Trigonal Li2ScO6Cl from first principles

Li2ScO6Cl was derived from Na2ScO6I (R-3) by replacing I by Cl, then replacing Na by Li.

How was it computed?
HSE06: hybrid DFT (our DFT code), gave the structure
G0W0@HSE06: many-body GW (VASP), at the HSE06 geometry
r2SCAN: meta-GGA DFT (our DFT code), relaxed for itself

Computing times, on virtual CPUs of a shared AMD EPYC server
Method | k-points | One run
HSE06 (our DFT code) | 7×7×7 | 37 s on 4 CPUs
r2SCAN (our DFT code) | 7×7×7 | 43 s on 1 CPU
r2SCAN (our DFT code, second run) | 7×7×7 | 26 s on 1 CPU
SCAN+rVV10 (VASP) | 7×7×7 | not given
G0W0@HSE06 (VASP) | 4×4×4 | not given
evGW0@r2SCAN (VASP) | 4×4×4 | not given
RPA@r2SCAN (VASP) | n/a | not given
G0W0+BSE (VASP) | 6×6×6 | not given
One run is the wall time to compute the 10-atom cell from scratch, at fixed geometry with those k-points, plus any analysis of its bands, orbitals and charges, which differs between methods. The time of a method with +BSE in its name includes its semilocal bands and screening, but not the run whose gap it borrows. The RPA's time for a cell covers about twenty starts of its program, on the primitive cell and several k-meshes, which count as one run.

The G0W0@HSE06 gap is rough, as its basis and k-mesh aren't fully converged.

Where are the atoms?
The crystal is trigonal, R-3 (No. 148, hexagonal axes), with a = 5.015 Å, c = 12.347 Å. Its sites are O 18f (0.0532, 0.4162, 0.2442); Li 6c (0, 0, 0.2750); Sc 3a (0, 0, 0); Cl 3b (0, 0, 1/2). Li has 6 O at 2.00 to 2.26 Å; Sc has 6 O at 2.08 Å; Cl has 6 O at 1.64 Å.

What does the calculation predict?
Property | HSE06 | G0W0@HSE06 | r2SCAN
Band gap (eV) | 3.63 | 4.81 | 2.03
Formation energy (eV/atom) | −1.099 | n/a | −1.229
Volume per atom (Å³) | 8.96 | n/a | 9.09
Harmonic-mean electron mass (m_e) | n/a | n/a | 1.119

In HSE06 the gap is indirect. The self-consistent evGW0@r2SCAN in the program VASP gives a band gap of 4.59 eV. The machine-learned potential MACE-MPA-0 disagrees on the volume per atom, giving 9.79 Å³. Excitons were added by the Bethe-Salpeter equation (G0W0+BSE, in VASP), on r2SCAN bands moved rigidly to the gap of G0W0@HSE06. In tests, such excitons' binding energies lay 10 to 90% above those of published calculations. The ions are held still. In a polar crystal their screening weakens the real binding, at times severalfold if it is well under 1 eV. The equation's k-mesh and limited bands can put its refractive index 5% off, or 10% near the absorption edge. Too narrow a borrowed gap puts the excitons too low by as much, and an index too high. In G0W0+BSE, the lowest direct exciton's binding energy is 1.40 eV and the mean refractive index at 589 nm is 1.97. The binding energy counts from the smallest direct gap, and that exciton is dark or weak.

What is known of its stability?
At 0 K, PBEsol in our DFT code finds no imaginary vibration at the zone centre, though the machine-learned potential MACE-MPA-0 finds it unstable, with imaginary vibration at the zone centre (down to 185i cm⁻¹). The RPA's numerical error is about 5 meV per atom in a crystal with a clear gap and 15 in one without, or at times three times that, so it doesn't resolve smaller differences. In RPA@r2SCAN (VASP), at the HSE06 geometry, this crystal's formation energy from the elements is −1.178 eV/atom.